Crystal record: MgZn2In2O6 (R3m)

The starting structure is that of Zn3In2O6 (R3m), with 1/3 of the Zn replaced by Mg in one ordered arrangement.

Method
The geometry is from PBEsol (VASP, 520 eV cutoff) under symmetry constraints. Values from the machine-learned potential SevenNet-l3i5 follow a separate relaxation.

Computing times, on virtual CPUs of a shared server
Method | k-points | One run
PBEsol (VASP) | 9×9×9 | 3.2 min on 2 CPUs
r2SCAN+rVV10 (VASP) | 9×9×9 | 17 min on 6 CPUs
SevenNet-l3i5 | n/a | 1 s on 1 CPU
One run is the wall time to compute the 11-atom cell from scratch, at fixed geometry with those k-points, plus any analysis of its bands, orbitals and charges, which differs between methods.

Properties
Formation energy (eV/atom): PBEsol gives −1.726, SevenNet-l3i5 gives −1.661
Bulk modulus (GPa): SevenNet-l3i5 gives 128

Stability
At 0 K, PBEsol finds no imaginary vibration at the zone centre, though SevenNet-l3i5 finds it unstable, with imaginary vibration in a supercell of 44 atoms (down to 49i cm⁻¹).

Structure
The crystal is trigonal, R3m (No. 160, hexagonal axes), with a = 3.420 Å, c = 41.638 Å. Its sites are O 3a (0, 0, 0.9157), 3a (0, 0, 0.0840), 3a (0, 0, 0.1992), 3a (0, 0, 0.8111), 3a (0, 0, 0.3079), 3a (0, 0, 0.6907); Mg 3a (0, 0, 0.2606); Zn 3a (0, 0, 0.7374), 3a (0, 0, 0.1308); In 3a (0, 0, 0.9992), 3a (0, 0, 0.8634). Mg has 5 O at 1.97 to 2.55 Å; Zn has 4 O at 1.94 to 2.05 Å.